Relaxed structures: La4PtPd3

The amount of In in La4PtPd3 was varied, by putting it in place of one Pd atom (site 2 of 3) in cells of 32 and 16 atoms. In each cell the atoms and the lattice relaxed.

La4PtPd3 (Pmm2), relaxed in HSE06:
{"group": "Pmm2", "cell": {"a": 3.96, "b": 4.747, "c": 10.921}, "sites": [["La", "1a", 0, 0, 0.0008], ["La", "1b", 0, 0.5, 0.7342], ["La", "1c", 0.5, 0, 0.4986], ["La", "1d", 0.5, 0.5, 0.2266], ["Pd", "1a", 0, 0, 0.2796], ["Pd", "1b", 0, 0.5, 0.4501], ["Pd", "1c", 0.5, 0, 0.7775], ["Pt", "1d", 0.5, 0.5, 0.9528]]}

In substituting for Pd (site 2 of 3) in La4PtPd3 (Pmm2), 8.33% In, relaxed in r2SCAN:
{"group": "Fmm2", "cell": {"a": 9.299, "b": 15.945, "c": 22.409}, "sites": [["In", "4a", 0, 0, 0.5257], ["La", "4a", 0, 0, 0.3777], ["La", "4a", 0, 0, 0.8814], ["La", "8b", 0.25, 0.25, 0.2509], ["La", "8c", 0, 0.1241, 0.1377], ["La", "8c", 0, 0.1283, 0.6397], ["La", "8c", 0, 0.2452, 0.383], ["La", "8d", 0.2485, 0, 0.7495], ["La", "16e", 0.2343, 0.129, 0.9998], ["Pd", "4a", 0, 0, 0.0249], ["Pd", "8b", 0.25, 0.25, 0.1124], ["Pd", "8c", 0, 0.2421, 0.525], ["Pd", "8d", 0.2444, 0, 0.6085], ["Pd", "16e", 0.2466, 0.1265, 0.8616], ["Pt", "8c", 0, 0.1253, 0.2718], ["Pt", "8c", 0, 0.1257, 0.7735]]}

In substituting for Pd (site 2 of 3) in La4PtPd3 (Pmm2), 8.33% In, relaxed in PBEsol:
{"group": "Fmm2", "cell": {"a": 9.203, "b": 15.708, "c": 22.023}, "sites": [["In", "4a", 0, 0, 0.5259], ["La", "4a", 0, 0, 0.3779], ["La", "4a", 0, 0, 0.8824], ["La", "8b", 0.25, 0.25, 0.2504], ["La", "8c", 0, 0.1247, 0.1375], ["La", "8c", 0, 0.1284, 0.6402], ["La", "8c", 0, 0.245, 0.3838], ["La", "8d", 0.2486, 0, 0.7489], ["La", "16e", 0.2333, 0.1291, 0.9993], ["Pd", "4a", 0, 0, 0.0257], ["Pd", "8b", 0.25, 0.25, 0.1118], ["Pd", "8c", 0, 0.2404, 0.5254], ["Pd", "8d", 0.2445, 0, 0.6081], ["Pd", "16e", 0.247, 0.1264, 0.8612], ["Pt", "8c", 0, 0.1254, 0.2722], ["Pt", "8c", 0, 0.1258, 0.7745]]}

In substituting for Pd (site 2 of 3) in La4PtPd3 (Pmm2), 8.33% In, relaxed in HSE06:
{"group": "Fmm2", "cell": {"a": 9.5, "b": 15.918, "c": 22.114}, "sites": [["In", "4a", 0, 0, 0.5257], ["La", "4a", 0, 0, 0.3768], ["La", "4a", 0, 0, 0.8812], ["La", "8b", 0.25, 0.25, 0.251], ["La", "8c", 0, 0.1243, 0.1378], ["La", "8c", 0, 0.1284, 0.6402], ["La", "8c", 0, 0.2453, 0.3832], ["La", "8d", 0.2484, 0, 0.7495], ["La", "16e", 0.2358, 0.1284, 0.9999], ["Pd", "4a", 0, 0, 0.026], ["Pd", "8b", 0.25, 0.25, 0.1117], ["Pd", "8c", 0, 0.2424, 0.5263], ["Pd", "8d", 0.2426, 0, 0.607], ["Pd", "16e", 0.2469, 0.1265, 0.8604], ["Pt", "8c", 0, 0.1255, 0.2726], ["Pt", "8c", 0, 0.1259, 0.7749]]}

In substituting for Pd (site 2 of 3) in La4PtPd3 (Pmm2), 16.7% In, relaxed in r2SCAN:
16
Lattice="-4.0645 -4.7306 0 -4.0645 4.7306 0 -4.0645 0 -11.0056" pbc="T T T"
La -8.129 0.052 -10.999
La -8.129 4.679 -10.999
Pt -6.099 -2.365 -10.48
Pt -6.095 2.365 -10.48
Pd -10.161 0 -8.578
Pd -6.097 0 -8.578
La -8.129 -2.365 -8.212
La -8.129 2.365 -8.061
La -10.161 0 -5.557
La -6.097 0 -5.557
Pd -4.065 -2.365 -4.942
In -4.065 2.365 -4.849
Pd -8.129 -0.069 -3.086
Pd -4.065 0.069 -3.086
La -5.987 -2.365 -2.418
La -6.207 2.365 -2.418

In substituting for Pd (site 2 of 3) in La4PtPd3 (Pmm2), 16.7% In, relaxed in PBEsol:
16
Lattice="-3.9952 -4.6534 0 -3.9952 4.6534 0 -3.9952 0 -10.8973" pbc="T T T"
Pt -6.001 -2.327 -10.366
Pt -5.985 2.327 -10.366
Pd -9.988 0 -8.503
Pd -5.993 0 -8.503
La -7.99 -2.327 -8.114
La -7.99 2.327 -7.964
La -9.988 0 -5.518
La -5.993 0 -5.518
Pd -3.995 -2.327 -4.877
In -3.995 2.327 -4.795
Pd -7.99 -0.065 -3.062
Pd -3.995 0.065 -3.062
La -5.886 -2.327 -2.39
La -6.1 2.327 -2.39
La -3.995 0.053 -0.006
La -3.995 4.6 -0.006

In substituting for Pd (site 2 of 3) in La4PtPd3 (Pmm2), 16.7% In, relaxed in HSE06:
16
Lattice="-4.0388 -4.8153 0 -4.0388 4.8153 0 -4.0388 0 -10.94" pbc="T T T"
La -8.078 0.044 -10.933
La -8.078 4.771 -10.933
Pt -6.044 -2.408 -10.395
Pt -6.072 2.408 -10.395
Pd -10.097 0 -8.552
Pd -6.058 0 -8.552
La -8.078 -2.408 -8.169
La -8.078 2.408 -8.01
La -10.097 0 -5.515
La -6.058 0 -5.515
Pd -4.039 -2.408 -4.876
In -4.039 2.408 -4.835
Pd -8.078 -0.087 -3.092
Pd -4.039 0.087 -3.092
La -5.961 -2.408 -2.395
La -6.156 2.408 -2.395
